Relaxed structures: CrPt2Ni

In CrPt2Ni, one Ni atom in 8 was replaced by Fe or Ag. All runs used one cell of 32 atoms, in which the atoms and the lattice relaxed.

Fe substituting for Ni in CrPt2Ni (I-4m2), 1 in 8, spin-polarized, relaxed in PBEsol:
32
Lattice="0 7.426 0 7.4369 0 0 3.7184 -3.713 -7.6725" pbc="T T T"
Pt 5.578 -1.841 -7.67
Cr 7.447 0 -7.67
Cr 11.146 0 -7.67
Pt 5.578 1.841 -7.67
Pt 3.717 -1.868 -5.759
Pt 7.439 -1.868 -5.759
Ni 5.578 0 -5.753
Ni 9.296 0 -5.772
Pt 3.717 1.868 -5.759
Pt 7.439 1.868 -5.759
Ni 5.578 3.713 -5.77
Fe 9.296 3.713 -5.629
Cr 5.578 -1.852 -3.837
Cr 9.296 -1.853 -3.848
Pt 3.707 0 -3.842
Pt 7.448 0 -3.842
Cr 5.578 1.852 -3.837
Cr 9.296 1.853 -3.848
Pt 3.729 3.713 -3.835
Pt 7.426 3.713 -3.835
Pt 1.859 0 -1.9
Pt 5.578 0 -1.933
Ni 3.72 1.856 -1.917
Ni 7.435 1.856 -1.917
Pt 1.859 3.713 -1.918
Pt 5.578 3.713 -1.905
Ni 3.72 5.57 -1.917
Ni 7.435 5.57 -1.917
Cr 0.025 0 -0.032
Cr 3.693 0 -0.032
Pt 5.578 1.831 -0.004
Pt 5.578 5.595 -0.004

Fe substituting for Ni in CrPt2Ni (I-4m2), 1 in 8, spin-polarized, relaxed in r2SCAN (doubtful):
32
Lattice="0 7.507 0 7.5187 0 0 3.7593 -3.7535 -7.8074" pbc="T T T"
Pt 5.639 -1.868 -7.798
Cr 7.528 0 -7.806
Cr 11.269 0 -7.806
Pt 5.639 1.868 -7.798
Pt 3.752 -1.892 -5.858
Pt 7.526 -1.892 -5.858
Ni 5.639 0 -5.863
Ni 9.398 0 -5.882
Pt 3.752 1.892 -5.858
Pt 7.526 1.892 -5.858
Ni 5.639 3.753 -5.866
Fe 9.398 3.754 -5.771
Cr 1.88 -1.853 -3.888
Cr 5.639 -1.879 -3.913
Pt 3.763 0 -3.915
Pt 7.515 0 -3.915
Cr 1.88 1.853 -3.888
Cr 5.639 1.879 -3.913
Pt 3.752 3.753 -3.891
Pt 7.526 3.753 -3.891
Pt 1.88 0 -1.951
Pt 5.639 0 -1.969
Ni 3.764 1.877 -1.945
Ni 7.514 1.877 -1.945
Pt 1.88 3.753 -1.937
Pt 5.639 3.753 -1.943
Ni 3.764 5.63 -1.945
Ni 7.514 5.63 -1.945
Cr 0.03 0 -0.042
Cr 3.729 0 -0.042
Pt 5.639 1.852 -0.009
Pt 5.639 5.655 -0.009

Ag substituting for Ni in CrPt2Ni (I-4m2), 1 in 8, spin-polarized, relaxed in PBEsol:
{"group": "I-4m2", "cell": {"a": 7.464, "c": 15.403}, "sites": [["Ag", "2b", 0, 0, 0.5], ["Cr", "8i", 0, 0.2498, 0.8747], ["Cr", "8i", 0, 0.2546, 0.3722], ["Ni", "2a", 0, 0, 0], ["Ni", "4f", 0, 0.5, 0.0008], ["Ni", "8h", 0.25, 0.25, 0.25], ["Pt", "2c", 0, 0.5, 0.25], ["Pt", "2d", 0, 0.5, 0.75], ["Pt", "4e", 0, 0, 0.2512], ["Pt", "8g", 0.2438, 0.2438, 0], ["Pt", "8i", 0, 0.2488, 0.1261], ["Pt", "8i", 0, 0.2551, 0.6261]]}
